Relaxed structures: CrI3

Sheets with different numbers of (0001) layers were taken from layered CrI3, stacked as in the bulk. Each sheet stands free in vacuum, and its atoms and in-plane lattice relaxed.

CrI3 (R-3), spin-polarized, relaxed in rVV10 (VASP):
{"group": "R-3", "cell": {"a": 6.949, "c": 19.736}, "sites": [["Cr", "6c", 0, 0, 0.1661], ["I", "18f", 0.0017, 0.3506, 0.42]]}

CrI3 (R-3), spin-polarized, relaxed in r2SCAN+rVV10 (our DFT code):
{"group": "R-3", "cell": {"a": 6.892, "c": 19.899}, "sites": [["Cr", "6c", 0, 0, 0.1663], ["I", "18f", 0.0013, 0.6493, 0.4214]]}

A sheet of CrI3 (R-3), 1 layer, spin-polarized, relaxed in rVV10 (VASP):
8
Lattice="6.9443 0 0 -3.4721 6.0139 0 0 0 16.1549" pbc="T T F"
I 2.25 0.111 6.49
I 5.723 1.893 6.49
I 2.443 4.009 6.49
Cr 0 0 8.077
Cr 3.472 2.005 8.077
I 4.694 0.111 9.665
I 1.222 1.893 9.665
I 4.501 4.009 9.665

A sheet of CrI3 (R-3), 1 layer, spin-polarized, relaxed in r2SCAN+rVV10 (our DFT code):
8
Lattice="6.9008 0 0 -3.4504 5.9763 0 0 0 16.1549" pbc="T T F"
I 2.232 0.119 6.512
I 5.682 1.873 6.512
I 2.438 3.984 6.512
Cr 0 0 8.077
Cr 3.45 1.992 8.077
I 4.669 0.119 9.643
I 1.219 1.873 9.643
I 4.463 3.984 9.643

A sheet of CrI3 (R-3), 2 layers, spin-polarized, relaxed in rVV10 (VASP):
16
Lattice="6.9441 0 0 -3.4721 6.0138 0 0 0 22.7146" pbc="T T F"
I 2.253 0.113 6.462
I 5.719 1.895 6.462
I 2.444 4.006 6.462
Cr 0 0 8.046
Cr 3.472 2.005 8.056
I 4.692 0.095 9.632
I 1.209 1.903 9.632
I 4.516 4.015 9.632
I -1.209 2.106 13.082
I 2.252 3.914 13.082
I -1.044 6.008 13.082
Cr 3.472 2.005 14.659
Cr 0 4.009 14.669
I 4.501 0.003 16.252
I 1.225 2.115 16.252
I 4.691 3.896 16.252

A sheet of CrI3 (R-3), 2 layers, spin-polarized, relaxed in r2SCAN+rVV10 (our DFT code):
16
Lattice="6.8962 0 0 -3.4481 5.9722 0 0 0 22.7146" pbc="T T F"
I 2.233 0.119 6.467
I 5.676 1.874 6.467
I 2.435 3.979 6.467
Cr 0 0 8.03
Cr 3.448 1.991 8.037
I 4.665 0.107 9.597
I 1.208 1.879 9.597
I 4.471 3.987 9.597
I -1.208 2.103 13.118
I 2.231 3.875 13.118
I -1.023 5.967 13.118
Cr 3.448 1.991 14.678
Cr 0 3.982 14.685
I 4.461 0.003 16.248
I 1.22 2.107 16.248
I 4.663 3.862 16.248
